Relaxed structures: ZnF2

In ZnF2, every Zn atom was replaced by Mg, Pd or Cd. Each began in the structure of ZnF2, and the atoms and the lattice relaxed within its symmetry.

ZnF2 (P42/mnm), relaxed in PBEsol (Quantum ESPRESSO):
{"group": "P4_2/mnm", "cell": {"a": 4.711, "c": 3.133}, "sites": [["F", "4f", 0.1963, 0.8037, 0.5], ["Zn", "2a", 0, 0, 0]]}

ZnF2 (P42/mnm), relaxed in rSCAN (VASP):
{"group": "P4_2/mnm", "cell": {"a": 4.696, "c": 3.131}, "sites": [["F", "4f", 0.1969, 0.8031, 0.5], ["Zn", "2a", 0, 0, 0]]}

MgF2 (P42/mnm), relaxed in rSCAN (VASP):
{"group": "P4_2/mnm", "cell": {"a": 4.594, "c": 3.029}, "sites": [["F", "4f", 0.1972, 0.8028, 0.5], ["Mg", "2a", 0, 0, 0]]}

PdF2 (P42/mnm), relaxed in PBE (GPAW):
{"group": "P4_2/mnm", "cell": {"a": 4.947, "c": 3.492}, "sites": [["F", "4f", 0.1952, 0.8048, 0.5], ["Pd", "2a", 0, 0, 0]]}

CdF2 (P42/mnm), relaxed in PBEsol (Quantum ESPRESSO):
{"group": "P4_2/mnm", "cell": {"a": 5.118, "c": 3.512}, "sites": [["Cd", "2a", 0, 0, 0], ["F", "4f", 0.1931, 0.8069, 0.5]]}

PdF2 (P42/mnm), held on the lattice of ZnF2, relaxed in PBEsol (Quantum ESPRESSO):
{"group": "P4_2/mnm", "cell": {"a": 4.711, "c": 3.133}, "sites": [["F", "4f", 0.2037, 0.7963, 0.5], ["Pd", "2a", 0, 0, 0]]}

PdF2 (P42/mnm), held on the lattice of ZnF2, relaxed in PBE (GPAW):
{"group": "P4_2/mnm", "cell": {"a": 4.799, "c": 3.172}, "sites": [["F", "4f", 0.2042, 0.7958, 0.5], ["Pd", "2a", 0, 0, 0]]}
